Relaxed structures: Pd2Ni4ZnCd5

Hydrostatic pressure was applied to Pd2Ni4ZnCd5. The atoms and the lattice relaxed at each pressure.

Pd2Ni4ZnCd5 (I4/mmm), relaxed in r2SCAN (our DFT code):
{"group": "I4/mmm", "cell": {"a": 4.197, "c": 20.318}, "sites": [["Cd", "2b", 0, 0, 0.5], ["Cd", "4e", 0, 0, 0.1568], ["Cd", "4e", 0, 0, 0.3424], ["Ni", "8g", 0, 0.5, 0.0732], ["Pd", "4d", 0, 0.5, 0.25], ["Zn", "2a", 0, 0, 0]]}

Pd2Ni4ZnCd5 (I4/mmm), relaxed in PBEsol (our DFT code):
{"group": "I4/mmm", "cell": {"a": 4.159, "c": 20.281}, "sites": [["Cd", "2b", 0, 0, 0.5], ["Cd", "4e", 0, 0, 0.1572], ["Cd", "4e", 0, 0, 0.3422], ["Ni", "8g", 0, 0.5, 0.0736], ["Pd", "4d", 0, 0.5, 0.25], ["Zn", "2a", 0, 0, 0]]}

Pd2Ni4ZnCd5 (I4/mmm), relaxed in rev-vdW-DF2 (VASP):
{"group": "I4/mmm", "cell": {"a": 4.209, "c": 20.497}, "sites": [["Cd", "2b", 0, 0, 0.5], ["Cd", "4e", 0, 0, 0.1573], ["Cd", "4e", 0, 0, 0.3421], ["Ni", "8g", 0, 0.5, 0.0736], ["Pd", "4d", 0, 0.5, 0.25], ["Zn", "2a", 0, 0, 0]]}

Pd2Ni4ZnCd5 (I4/mmm), relaxed in r2SCAN-L (VASP):
{"group": "I4/mmm", "cell": {"a": 4.232, "c": 20.525}, "sites": [["Cd", "2b", 0, 0, 0.5], ["Cd", "4e", 0, 0, 0.1568], ["Cd", "4e", 0, 0, 0.3424], ["Ni", "8g", 0, 0.5, 0.0731], ["Pd", "4d", 0, 0.5, 0.25], ["Zn", "2a", 0, 0, 0]]}

Pd2Ni4ZnCd5 (I4/mmm), relaxed in HSE06 (our DFT code):
{"group": "I4/mmm", "cell": {"a": 4.215, "c": 20.404}, "sites": [["Cd", "2b", 0, 0, 0.5], ["Cd", "4e", 0, 0, 0.1573], ["Cd", "4e", 0, 0, 0.3421], ["Ni", "8g", 0, 0.5, 0.0738], ["Pd", "4d", 0, 0.5, 0.25], ["Zn", "2a", 0, 0, 0]]}

Pd2Ni4ZnCd5 (I4/mmm), relaxed in HSE12s (our DFT code):
{"group": "I4/mmm", "cell": {"a": 4.224, "c": 20.302}, "sites": [["Cd", "2b", 0, 0, 0.5], ["Cd", "4e", 0, 0, 0.1571], ["Cd", "4e", 0, 0, 0.3422], ["Ni", "8g", 0, 0.5, 0.0739], ["Pd", "4d", 0, 0.5, 0.25], ["Zn", "2a", 0, 0, 0]]}

Pd2Ni4ZnCd5 (I4/mmm), relaxed in optB88-vdW (CP2K):
{"group": "I4/mmm", "cell": {"a": 4.272, "c": 20.645}, "sites": [["Cd", "2b", 0, 0, 0.5], ["Cd", "4e", 0, 0, 0.1569], ["Cd", "4e", 0, 0, 0.3423], ["Ni", "8g", 0, 0.5, 0.073], ["Pd", "4d", 0, 0.5, 0.25], ["Zn", "2a", 0, 0, 0]]}

Pd2Ni4ZnCd5 (I4/mmm), at 1.5 GPa, relaxed in r2SCAN (our DFT code):
{"group": "I4/mmm", "cell": {"a": 4.181, "c": 20.251}, "sites": [["Cd", "2b", 0, 0, 0.5], ["Cd", "4e", 0, 0, 0.1568], ["Cd", "4e", 0, 0, 0.3424], ["Ni", "8g", 0, 0.5, 0.0732], ["Pd", "4d", 0, 0.5, 0.25], ["Zn", "2a", 0, 0, 0]]}

Pd2Ni4ZnCd5 (I4/mmm), at 1.5 GPa, relaxed in PBEsol (our DFT code):
{"group": "I4/mmm", "cell": {"a": 4.142, "c": 20.235}, "sites": [["Cd", "2b", 0, 0, 0.5], ["Cd", "4e", 0, 0, 0.1572], ["Cd", "4e", 0, 0, 0.3422], ["Ni", "8g", 0, 0.5, 0.0737], ["Pd", "4d", 0, 0.5, 0.25], ["Zn", "2a", 0, 0, 0]]}

Pd2Ni4ZnCd5 (I4/mmm), at 1.5 GPa, relaxed in HSE06 (our DFT code):
{"group": "I4/mmm", "cell": {"a": 4.198, "c": 20.328}, "sites": [["Cd", "2b", 0, 0, 0.5], ["Cd", "4e", 0, 0, 0.1572], ["Cd", "4e", 0, 0, 0.3421], ["Ni", "8g", 0, 0.5, 0.0738], ["Pd", "4d", 0, 0.5, 0.25], ["Zn", "2a", 0, 0, 0]]}

Pd2Ni4ZnCd5 (I4/mmm), at 1.5 GPa, relaxed in HSE12s (our DFT code):
{"group": "I4/mmm", "cell": {"a": 4.206, "c": 20.222}, "sites": [["Cd", "2b", 0, 0, 0.5], ["Cd", "4e", 0, 0, 0.1571], ["Cd", "4e", 0, 0, 0.3422], ["Ni", "8g", 0, 0.5, 0.0739], ["Pd", "4d", 0, 0.5, 0.25], ["Zn", "2a", 0, 0, 0]]}

Pd2Ni4ZnCd5 (I4/mmm), at 3 GPa, relaxed in r2SCAN (our DFT code):
{"group": "I4/mmm", "cell": {"a": 4.166, "c": 20.186}, "sites": [["Cd", "2b", 0, 0, 0.5], ["Cd", "4e", 0, 0, 0.1568], ["Cd", "4e", 0, 0, 0.3424], ["Ni", "8g", 0, 0.5, 0.0733], ["Pd", "4d", 0, 0.5, 0.25], ["Zn", "2a", 0, 0, 0]]}

Pd2Ni4ZnCd5 (I4/mmm), at 3 GPa, relaxed in PBEsol (our DFT code):
{"group": "I4/mmm", "cell": {"a": 4.127, "c": 20.191}, "sites": [["Cd", "2b", 0, 0, 0.5], ["Cd", "4e", 0, 0, 0.1571], ["Cd", "4e", 0, 0, 0.3422], ["Ni", "8g", 0, 0.5, 0.0737], ["Pd", "4d", 0, 0.5, 0.25], ["Zn", "2a", 0, 0, 0]]}

Pd2Ni4ZnCd5 (I4/mmm), at 3 GPa, relaxed in HSE06 (our DFT code):
{"group": "I4/mmm", "cell": {"a": 4.183, "c": 20.245}, "sites": [["Cd", "2b", 0, 0, 0.5], ["Cd", "4e", 0, 0, 0.1572], ["Cd", "4e", 0, 0, 0.3421], ["Ni", "8g", 0, 0.5, 0.0739], ["Pd", "4d", 0, 0.5, 0.25], ["Zn", "2a", 0, 0, 0]]}

Pd2Ni4ZnCd5 (I4/mmm), at 3 GPa, relaxed in HSE12s (our DFT code):
{"group": "I4/mmm", "cell": {"a": 4.19, "c": 20.148}, "sites": [["Cd", "2b", 0, 0, 0.5], ["Cd", "4e", 0, 0, 0.157], ["Cd", "4e", 0, 0, 0.3422], ["Ni", "8g", 0, 0.5, 0.074], ["Pd", "4d", 0, 0.5, 0.25], ["Zn", "2a", 0, 0, 0]]}

Pd2Ni4ZnCd5 (I4/mmm), at 4.5 GPa, relaxed in r2SCAN (our DFT code):
{"group": "I4/mmm", "cell": {"a": 4.152, "c": 20.125}, "sites": [["Cd", "2b", 0, 0, 0.5], ["Cd", "4e", 0, 0, 0.1568], ["Cd", "4e", 0, 0, 0.3424], ["Ni", "8g", 0, 0.5, 0.0734], ["Pd", "4d", 0, 0.5, 0.25], ["Zn", "2a", 0, 0, 0]]}

Pd2Ni4ZnCd5 (I4/mmm), at 4.5 GPa, relaxed in PBEsol (our DFT code):
{"group": "I4/mmm", "cell": {"a": 4.113, "c": 20.141}, "sites": [["Cd", "2b", 0, 0, 0.5], ["Cd", "4e", 0, 0, 0.1571], ["Cd", "4e", 0, 0, 0.3423], ["Ni", "8g", 0, 0.5, 0.0738], ["Pd", "4d", 0, 0.5, 0.25], ["Zn", "2a", 0, 0, 0]]}

Pd2Ni4ZnCd5 (I4/mmm), at 4.5 GPa, relaxed in HSE06 (our DFT code):
{"group": "I4/mmm", "cell": {"a": 4.169, "c": 20.174}, "sites": [["Cd", "2b", 0, 0, 0.5], ["Cd", "4e", 0, 0, 0.1572], ["Cd", "4e", 0, 0, 0.3422], ["Ni", "8g", 0, 0.5, 0.0739], ["Pd", "4d", 0, 0.5, 0.25], ["Zn", "2a", 0, 0, 0]]}

Pd2Ni4ZnCd5 (I4/mmm), at 4.5 GPa, relaxed in HSE12s (our DFT code):
{"group": "I4/mmm", "cell": {"a": 4.175, "c": 20.078}, "sites": [["Cd", "2b", 0, 0, 0.5], ["Cd", "4e", 0, 0, 0.157], ["Cd", "4e", 0, 0, 0.3423], ["Ni", "8g", 0, 0.5, 0.074], ["Pd", "4d", 0, 0.5, 0.25], ["Zn", "2a", 0, 0, 0]]}

Pd2Ni4ZnCd5 (I4/mmm), at 6 GPa, relaxed in r2SCAN (our DFT code):
{"group": "I4/mmm", "cell": {"a": 4.138, "c": 20.074}, "sites": [["Cd", "2b", 0, 0, 0.5], ["Cd", "4e", 0, 0, 0.1568], ["Cd", "4e", 0, 0, 0.3424], ["Ni", "8g", 0, 0.5, 0.0734], ["Pd", "4d", 0, 0.5, 0.25], ["Zn", "2a", 0, 0, 0]]}

Pd2Ni4ZnCd5 (I4/mmm), at 6 GPa, relaxed in PBEsol (our DFT code):
{"group": "I4/mmm", "cell": {"a": 4.099, "c": 20.095}, "sites": [["Cd", "2b", 0, 0, 0.5], ["Cd", "4e", 0, 0, 0.1571], ["Cd", "4e", 0, 0, 0.3423], ["Ni", "8g", 0, 0.5, 0.0738], ["Pd", "4d", 0, 0.5, 0.25], ["Zn", "2a", 0, 0, 0]]}

Pd2Ni4ZnCd5 (I4/mmm), at 6 GPa, relaxed in rev-vdW-DF2 (VASP):
{"group": "I4/mmm", "cell": {"a": 4.145, "c": 20.269}, "sites": [["Cd", "2b", 0, 0, 0.5], ["Cd", "4e", 0, 0, 0.1572], ["Cd", "4e", 0, 0, 0.3422], ["Ni", "8g", 0, 0.5, 0.0739], ["Pd", "4d", 0, 0.5, 0.25], ["Zn", "2a", 0, 0, 0]]}

Pd2Ni4ZnCd5 (I4/mmm), at 6 GPa, relaxed in r2SCAN-L (VASP):
{"group": "I4/mmm", "cell": {"a": 4.168, "c": 20.257}, "sites": [["Cd", "2b", 0, 0, 0.5], ["Cd", "4e", 0, 0, 0.1567], ["Cd", "4e", 0, 0, 0.3425], ["Ni", "8g", 0, 0.5, 0.0733], ["Pd", "4d", 0, 0.5, 0.25], ["Zn", "2a", 0, 0, 0]]}

Pd2Ni4ZnCd5 (I4/mmm), at 6 GPa, relaxed in HSE06 (our DFT code):
{"group": "I4/mmm", "cell": {"a": 4.154, "c": 20.109}, "sites": [["Cd", "2b", 0, 0, 0.5], ["Cd", "4e", 0, 0, 0.1571], ["Cd", "4e", 0, 0, 0.3422], ["Ni", "8g", 0, 0.5, 0.074], ["Pd", "4d", 0, 0.5, 0.25], ["Zn", "2a", 0, 0, 0]]}

Pd2Ni4ZnCd5 (I4/mmm), at 6 GPa, relaxed in HSE12s (our DFT code):
{"group": "I4/mmm", "cell": {"a": 4.161, "c": 20.011}, "sites": [["Cd", "2b", 0, 0, 0.5], ["Cd", "4e", 0, 0, 0.1569], ["Cd", "4e", 0, 0, 0.3423], ["Ni", "8g", 0, 0.5, 0.074], ["Pd", "4d", 0, 0.5, 0.25], ["Zn", "2a", 0, 0, 0]]}

Pd2Ni4ZnCd5 (I4/mmm), at 6 GPa, relaxed in optB88-vdW (CP2K):
{"group": "I4/mmm", "cell": {"a": 4.203, "c": 20.374}, "sites": [["Cd", "2b", 0, 0, 0.5], ["Cd", "4e", 0, 0, 0.1568], ["Cd", "4e", 0, 0, 0.3424], ["Ni", "8g", 0, 0.5, 0.0733], ["Pd", "4d", 0, 0.5, 0.25], ["Zn", "2a", 0, 0, 0]]}
